Relaxed structures: Mn3Ge

The amount of Si in Mn3Ge was varied, by putting it in place of one Ge atom in cells of 32 and 16 atoms. In each cell the atoms and the lattice relaxed.

Si substituting for Ge in Mn3Ge (Pm-3m), 12.5% Si, spin-polarized, relaxed in PBEsol (VASP):
{"group": "Pm-3m", "cell": {"a": 7.175}, "sites": [["Ge", "1b", 0.5, 0.5, 0.5], ["Ge", "3c", 0, 0.5, 0.5], ["Ge", "3d", 0, 0, 0.5], ["Mn", "12i", 0, 0.2479, 0.2479], ["Mn", "12j", 0.2496, 0.2496, 0.5], ["Si", "1a", 0, 0, 0]]}

Si substituting for Ge in Mn3Ge (Pm-3m), 25% Si, spin-polarized, relaxed in PBEsol (VASP):
{"group": "Im-3m", "cell": {"a": 7.16}, "sites": [["Ge", "6b", 0, 0, 0.5], ["Mn", "24h", 0, 0.2483, 0.2483], ["Si", "2a", 0, 0, 0]]}
